Crystal record: W3Mo4 (R3m)

The starting structure is that of Mo (Fm-3m), with 3/7 of the Mo replaced by W in one ordered arrangement.

How was it computed?
Structure relaxed by PBEsol in the program VASP. Also run on that structure: r2SCAN+rVV10 (VASP). Relaxed separately: the machine-learned potential PET-OMat-S.

Computing times, on virtual CPUs of a shared server
Method | k-points | One run
PBEsol (VASP) | 15×15×15 | 3.7 min on 8 CPUs
r2SCAN+rVV10 (VASP) | 15×15×15 | 9.9 min on 12 CPUs
PET-OMat-S | n/a | under 1 s on 1 CPU
One run is the wall time to compute the 7-atom cell from scratch, at fixed geometry with those k-points, plus any analysis of its bands, orbitals and charges, which differs between methods.

A machine-learned potential finds that this structure, once disturbed, distorts and gains at least 392 meV per atom. The density of states is a broadened average over interpolated bands, and can be 20% or more from the value at the Fermi level itself.

Where are the atoms?
The crystal is trigonal, R3m (No. 160, hexagonal axes), with a = 2.973 Å, c = 43.661 Å. Its sites are Mo 3a (0, 0, 0.0007), 3a (0, 0, 0.7144), 3a (0, 0, 0.4281), 3a (0, 0, 0.8568); W 3a (0, 0, 0.1424), 3a (0, 0, 0.5713), 3a (0, 0, 0.2863).

What is known of its stability?
At 0 K, PET-OMat-S finds almost no stiffness against one strain. In PBEsol it is unstable against its elements.

What does the calculation predict?
Property | PBEsol | PET-OMat-S | r2SCAN+rVV10
Formation energy (eV/atom) | 0.397 | 0.388 | n/a
Volume per atom (Å³) | 15.91 | 16.42 | n/a
Density of states at E_F (states/eV per atom) | 0.78 | n/a | 0.71

It has no band gap in PBEsol, and the states at the Fermi level are mainly Mo d and W d. The force field EAM has no result, as it relaxes the crystal to another structure.